Relaxed structures: MgCd15Se8Te8

A second Mg atom was put on Cd sites at different distances from the first, in Mg-doped Cd2SeTe. All runs used one cell of 32 atoms, in which the atoms and the lattice relaxed.

MgCd15Se8Te8 (P3m1), relaxed in HSE06:
{"group": "P3m1", "cell": {"a": 8.979, "c": 14.655}, "sites": [["Cd", "1a", 0, 0, 0.7348], ["Cd", "1b", "1/3", "2/3", 0.0003], ["Cd", "1b", "1/3", "2/3", 0.4997], ["Cd", "3d", 0.3328, 0.1664, 0.0017], ["Cd", "3d", 0.3335, 0.1667, 0.4993], ["Cd", "3d", 0.5001, 0.0002, 0.735], ["Cd", "3d", 0.5006, 0.0012, 0.2643], ["Mg", "1a", 0, 0, 0.2687], ["Se", "1a", 0, 0, 0.4442], ["Se", "1b", "1/3", "2/3", 0.6817], ["Se", "3d", 0.0001, 0.5, 0.4462], ["Se", "3d", 0.3332, 0.1666, 0.6812], ["Te", "1a", 0, 0, 0.9287], ["Te", "1b", "1/3", "2/3", 0.1934], ["Te", "3d", 0.3274, 0.1637, 0.1949], ["Te", "3d", 0.5004, 0.0007, 0.9293]]}

MgCd15Se8Te8 (P3m1), relaxed in PBEsol:
{"group": "P3m1", "cell": {"a": 8.884, "c": 14.508}, "sites": [["Cd", "1a", 0, 0, 0.7344], ["Cd", "1b", "1/3", "2/3", 0.0009], ["Cd", "1b", "1/3", "2/3", 0.4993], ["Cd", "3d", 0.3329, 0.1665, 0.0014], ["Cd", "3d", 0.3341, 0.167, 0.4994], ["Cd", "3d", 0.5, 0, 0.7349], ["Cd", "3d", 0.5009, 0.0017, 0.2643], ["Mg", "1a", 0, 0, 0.2698], ["Se", "1a", 0, 0, 0.4463], ["Se", "1b", "1/3", "2/3", 0.6815], ["Se", "3d", 0, 0.5, 0.4462], ["Se", "3d", 0.3334, 0.1667, 0.6815], ["Te", "1a", 0, 0, 0.9283], ["Te", "1b", "1/3", "2/3", 0.1936], ["Te", "3d", 0.3281, 0.164, 0.1943], ["Te", "3d", 0.5002, 0.0003, 0.929]]}

MgCd15Se8Te8 (P3m1), relaxed in r2SCAN:
{"group": "P3m1", "cell": {"a": 8.969, "c": 14.633}, "sites": [["Cd", "1a", 0, 0, 0.7342], ["Cd", "1b", "1/3", "2/3", 0.0004], ["Cd", "1b", "1/3", "2/3", 0.4995], ["Cd", "3d", 0.3328, 0.1664, 0.0017], ["Cd", "3d", 0.3335, 0.1668, 0.4992], ["Cd", "3d", 0.5001, 0.0002, 0.7346], ["Cd", "3d", 0.5007, 0.0015, 0.2646], ["Mg", "1a", 0, 0, 0.2693], ["Se", "1a", 0, 0, 0.4447], ["Se", "1b", "1/3", "2/3", 0.6816], ["Se", "3d", 0.0001, 0.5, 0.4465], ["Se", "3d", 0.3332, 0.1666, 0.6811], ["Te", "1a", 0, 0, 0.9283], ["Te", "1b", "1/3", "2/3", 0.1936], ["Te", "3d", 0.3272, 0.1636, 0.1951], ["Te", "3d", 0.5004, 0.0007, 0.929]]}

MgCd7Se4Te4 (Cm), close pair, relaxed in HSE06:
{"group": "Cm", "cell": {"a": 15.528, "b": 8.964, "c": 14.622, "beta": 90.03}, "sites": [["Cd", "2a", 0.0001, 0.5, 0.7351], ["Cd", "2a", 0.0006, 0.5, 0.2637], ["Cd", "2a", 0.333, 0, 0.4994], ["Cd", "2a", 0.333, 0, 0.0004], ["Cd", "2a", 0.3336, 0.5, 0.0016], ["Cd", "2a", 0.4991, 0.5, 0.7337], ["Cd", "4b", 0.0833, 0.2498, 0.4989], ["Cd", "4b", 0.0834, 0.2492, 0.0018], ["Cd", "4b", 0.2501, 0.2517, 0.266], ["Cd", "4b", 0.2503, 0.2514, 0.7338], ["Mg", "2a", 0, 0, 0.27], ["Mg", "2a", 0.3332, 0.5, 0.4992], ["Se", "2a", 0.3333, 0, 0.6816], ["Se", "2a", 0.3333, 0.5, 0.6764], ["Se", "2a", 0.4968, 0.5, 0.4459], ["Se", "2a", 0.4998, 0, 0.4458], ["Se", "4b", 0.0832, 0.2499, 0.681], ["Se", "4b", 0.2514, 0.2545, 0.4482], ["Te", "2a", 0.0003, 0.5, 0.9297], ["Te", "2a", 0.3328, 0, 0.1939], ["Te", "2a", 0.3366, 0.5, 0.1951], ["Te", "2a", 0.4999, 0.5, 0.9281], ["Te", "4b", 0.0823, 0.2449, 0.1955], ["Te", "4b", 0.2499, 0.2508, 0.9285]]}

MgCd7Se4Te4 (Cm), close pair, relaxed in PBEsol:
{"group": "Cm", "cell": {"a": 15.374, "b": 8.875, "c": 14.479, "beta": 90.04}, "sites": [["Cd", "2a", 0.0009, 0.5, 0.2638], ["Cd", "2a", 0.3329, 0, 0.499], ["Cd", "2a", 0.333, 0, 0.001], ["Cd", "2a", 0.3335, 0.5, 0.0015], ["Cd", "2a", 0.499, 0.5, 0.7336], ["Cd", "2a", 0.4999, 0, 0.7348], ["Cd", "4b", 0.0834, 0.2501, 0.4991], ["Cd", "4b", 0.0834, 0.2494, 0.0014], ["Cd", "4b", 0.25, 0.2518, 0.2658], ["Cd", "4b", 0.2503, 0.2512, 0.7339], ["Mg", "2a", 0.0005, 0, 0.2708], ["Mg", "2a", 0.333, 0.5, 0.499], ["Se", "2a", 0.3331, 0.5, 0.6774], ["Se", "2a", 0.3332, 0, 0.6815], ["Se", "2a", 0.4975, 0.5, 0.4476], ["Se", "2a", 0.4997, 0, 0.4459], ["Se", "4b", 0.0832, 0.25, 0.6814], ["Se", "4b", 0.2508, 0.2532, 0.4481], ["Te", "2a", 0.0001, 0.5, 0.9293], ["Te", "2a", 0.3329, 0, 0.1941], ["Te", "2a", 0.3365, 0.5, 0.1946], ["Te", "2a", 0.4999, 0.5, 0.9278], ["Te", "4b", 0.0826, 0.2458, 0.1946], ["Te", "4b", 0.25, 0.2505, 0.9284]]}

MgCd7Se4Te4 (Cm), close pair, relaxed in r2SCAN:
{"group": "Cm", "cell": {"a": 15.511, "b": 8.955, "c": 14.605, "beta": 90.03}, "sites": [["Cd", "2a", 0, 0.5, 0.7345], ["Cd", "2a", 0.0007, 0.5, 0.2641], ["Cd", "2a", 0.3328, 0, 0.499], ["Cd", "2a", 0.3331, 0, 0.0006], ["Cd", "2a", 0.3336, 0.5, 0.0014], ["Cd", "2a", 0.4991, 0.5, 0.7334], ["Cd", "4b", 0.0834, 0.2496, 0.4987], ["Cd", "4b", 0.0834, 0.2493, 0.0019], ["Cd", "4b", 0.2501, 0.2519, 0.2664], ["Cd", "4b", 0.2503, 0.2513, 0.7334], ["Mg", "2a", 0, 0, 0.2704], ["Mg", "2a", 0.3333, 0.5, 0.4994], ["Se", "2a", 0.3332, 0, 0.6814], ["Se", "2a", 0.3333, 0.5, 0.6764], ["Se", "2a", 0.4966, 0.5, 0.4462], ["Se", "2a", 0.4998, 0, 0.4462], ["Se", "4b", 0.0832, 0.2498, 0.6809], ["Se", "4b", 0.2514, 0.2548, 0.4486], ["Te", "2a", 0.0003, 0.5, 0.9293], ["Te", "2a", 0.3328, 0, 0.1942], ["Te", "2a", 0.3367, 0.5, 0.1949], ["Te", "2a", 0.4999, 0.5, 0.9278], ["Te", "4b", 0.0824, 0.2449, 0.1957], ["Te", "4b", 0.2499, 0.2506, 0.9282]]}

MgCd7Se4Te4 (Cm), middle pair, relaxed in HSE06:
{"group": "Cm", "cell": {"a": 15.531, "b": 8.967, "c": 14.645, "beta": 90.02}, "sites": [["Cd", "2a", 0.0001, 0.5, 0.2649], ["Cd", "2a", 0.0007, 0.5, 0.7358], ["Cd", "2a", 0.3328, 0, 0.0001], ["Cd", "2a", 0.3333, 0, 0.5002], ["Cd", "2a", "1/3", 0.5, 0.5005], ["Cd", "2a", 0.5, 0.5, 0.2644], ["Cd", "4b", 0.0833, 0.2488, 0.9987], ["Cd", "4b", 0.0835, 0.2499, 0.5007], ["Cd", "4b", 0.2499, 0.2501, 0.2642], ["Cd", "4b", 0.25, 0.2516, 0.736], ["Mg", "2a", 0.3334, 0.5, 0.9988], ["Mg", "2a", 0.4995, 0.5, 0.7316], ["Se", "2a", 0, 0.5, 0.5538], ["Se", "2a", 0.3332, 0, 0.318], ["Se", "2a", 0.3334, 0.5, 0.3186], ["Se", "2a", 0.5, 0.5, 0.5561], ["Se", "4b", 0.0834, 0.2496, 0.3186], ["Se", "4b", 0.2501, 0.2501, 0.5541], ["Te", "2a", 0.0003, 0.5, 0.0707], ["Te", "2a", 0.3334, 0, 0.8068], ["Te", "2a", 0.3364, 0.5, 0.8077], ["Te", "2a", 0.4976, 0.5, 0.0703], ["Te", "4b", 0.082, 0.2454, 0.8052], ["Te", "4b", 0.2508, 0.2537, 0.0699]]}

MgCd7Se4Te4 (Cm), middle pair, relaxed in PBEsol:
{"group": "Cm", "cell": {"a": 15.373, "b": 8.875, "c": 14.509, "beta": 90.03}, "sites": [["Cd", "2a", 0.0001, 0, 0.2652], ["Cd", "2a", 0.0011, 0.5, 0.7361], ["Cd", "2a", 0.3326, 0, 0.9996], ["Cd", "2a", 0.3331, 0.5, 0.5004], ["Cd", "2a", 0.3334, 0, 0.5007], ["Cd", "2a", 0.5, 0, 0.2646], ["Cd", "4b", 0.0833, 0.2486, 0.9991], ["Cd", "4b", 0.0836, 0.2506, 0.5005], ["Cd", "4b", 0.2498, 0.2514, 0.7356], ["Cd", "4b", 0.2499, 0.2498, 0.2647], ["Mg", "2a", 0.3332, 0.5, 0.9983], ["Mg", "2a", 0.4997, 0.5, 0.7301], ["Se", "2a", 0.0001, 0.5, 0.5541], ["Se", "2a", 0.0001, 0, 0.5536], ["Se", "2a", 0.3333, 0.5, 0.3185], ["Se", "2a", 0.3333, 0, 0.3184], ["Se", "4b", 0.0834, 0.25, 0.3184], ["Se", "4b", 0.2501, 0.25, 0.5539], ["Te", "2a", 0.0001, 0.5, 0.0708], ["Te", "2a", 0.3334, 0, 0.8067], ["Te", "2a", 0.3361, 0.5, 0.8068], ["Te", "2a", 0.498, 0.5, 0.0714], ["Te", "4b", 0.0822, 0.2457, 0.806], ["Te", "4b", 0.2506, 0.2527, 0.0707]]}

MgCd7Se4Te4 (Cm), middle pair, relaxed in r2SCAN:
{"group": "Cm", "cell": {"a": 15.517, "b": 8.959, "c": 14.625, "beta": 90.02}, "sites": [["Cd", "2a", 0, 0, 0.2649], ["Cd", "2a", 0.0001, 0.5, 0.2653], ["Cd", "2a", 0.0009, 0.5, 0.7355], ["Cd", "2a", 0.3328, 0, 0], ["Cd", "2a", 0.3333, 0, 0.5005], ["Cd", "2a", 0.3334, 0.5, 0.5005], ["Cd", "4b", 0.0833, 0.2488, 0.9987], ["Cd", "4b", 0.0834, 0.2499, 0.5008], ["Cd", "4b", 0.2499, 0.25, 0.2647], ["Cd", "4b", 0.25, 0.2518, 0.7356], ["Mg", "2a", 0.3333, 0.5, 0.9988], ["Mg", "2a", 0.4994, 0.5, 0.7311], ["Se", "2a", 0, 0.5, 0.5534], ["Se", "2a", 0.3332, 0, 0.3182], ["Se", "2a", 0.3334, 0.5, 0.3187], ["Se", "2a", 0.4999, 0.5, 0.5557], ["Se", "4b", 0.0834, 0.2497, 0.3187], ["Se", "4b", 0.2501, 0.2502, 0.5537], ["Te", "2a", 0.0003, 0.5, 0.071], ["Te", "2a", 0.3334, 0, 0.8066], ["Te", "2a", 0.3365, 0.5, 0.8077], ["Te", "2a", 0.4976, 0.5, 0.0707], ["Te", "4b", 0.082, 0.2453, 0.805], ["Te", "4b", 0.2508, 0.2536, 0.0702]]}

MgCd7Se4Te4 (P3m1), far pair, relaxed in HSE06:
{"group": "P3m1", "cell": {"a": 8.965, "c": 14.622}, "sites": [["Cd", "1a", 0, 0, 0.7348], ["Cd", "1b", "1/3", "2/3", 0.0001], ["Cd", "3d", 0.0014, 0.5007, 0.7338], ["Cd", "3d", 0.3334, 0.1667, 0.0018], ["Cd", "3d", 0.3338, 0.1669, 0.4989], ["Cd", "3d", 0.5002, 0.0004, 0.266], ["Mg", "1a", 0, 0, 0.2682], ["Mg", "1b", "1/3", "2/3", 0.4996], ["Se", "1a", 0, 0, 0.4438], ["Se", "1b", "1/3", "2/3", 0.6769], ["Se", "3d", 0.0061, 0.503, 0.4482], ["Se", "3d", 0.3331, 0.1666, 0.681], ["Te", "1a", 0, 0, 0.9291], ["Te", "1b", "1/3", "2/3", 0.1934], ["Te", "3d", 0.3285, 0.1642, 0.1955], ["Te", "3d", 0.5002, 0.0005, 0.9285]]}

MgCd7Se4Te4 (P3m1), far pair, relaxed in PBEsol:
{"group": "P3m1", "cell": {"a": 8.876, "c": 14.478}, "sites": [["Cd", "1a", 0, 0, 0.7344], ["Cd", "1b", "1/3", "2/3", 0.0009], ["Cd", "3d", 0.0015, 0.5008, 0.7339], ["Cd", "3d", 0.3335, 0.1667, 0.0014], ["Cd", "3d", 0.3345, 0.1672, 0.4991], ["Cd", "3d", 0.5006, 0.0013, 0.2657], ["Mg", "1a", 0, 0, 0.2693], ["Mg", "1b", "1/3", "2/3", 0.4987], ["Se", "1a", 0, 0, 0.446], ["Se", "1b", "1/3", "2/3", 0.6774], ["Se", "3d", 0.0042, 0.5021, 0.4479], ["Se", "3d", 0.3334, 0.1667, 0.6814], ["Te", "1a", 0, 0, 0.9287], ["Te", "1b", "1/3", "2/3", 0.1938], ["Te", "3d", 0.329, 0.1645, 0.1947], ["Te", "3d", 0.5, 0.0001, 0.9284]]}

MgCd7Se4Te4 (P3m1), far pair, relaxed in r2SCAN:
{"group": "P3m1", "cell": {"a": 8.955, "c": 14.605}, "sites": [["Cd", "1a", 0, 0, 0.7343], ["Cd", "1b", "1/3", "2/3", 0], ["Cd", "3d", 0.0014, 0.5007, 0.7335], ["Cd", "3d", 0.3334, 0.1667, 0.0019], ["Cd", "3d", 0.3341, 0.1671, 0.4987], ["Cd", "3d", 0.5003, 0.0005, 0.2663], ["Mg", "1a", 0, 0, 0.2687], ["Mg", "1b", "1/3", "2/3", 0.4997], ["Se", "1a", 0, 0, 0.4442], ["Se", "1b", "1/3", "2/3", 0.6768], ["Se", "3d", 0.0064, 0.5032, 0.4485], ["Se", "3d", 0.3332, 0.1666, 0.6809], ["Te", "1a", 0, 0, 0.9287], ["Te", "1b", "1/3", "2/3", 0.1933], ["Te", "3d", 0.3284, 0.1642, 0.1957], ["Te", "3d", 0.5003, 0.0006, 0.9282]]}

Cd2SeTe (P3m1), relaxed in HSE06:
{"group": "P3m1", "cell": {"a": 4.495, "c": 14.677}, "sites": [["Cd", "1a", 0, 0, 0.2654], ["Cd", "1a", 0, 0, 0.7349], ["Cd", "1c", "2/3", "1/3", 0.0006], ["Cd", "1c", "2/3", "1/3", 0.4999], ["Se", "1a", 0, 0, 0.4467], ["Se", "1c", "2/3", "1/3", 0.6817], ["Te", "1a", 0, 0, 0.9289], ["Te", "1c", "2/3", "1/3", 0.1936]]}
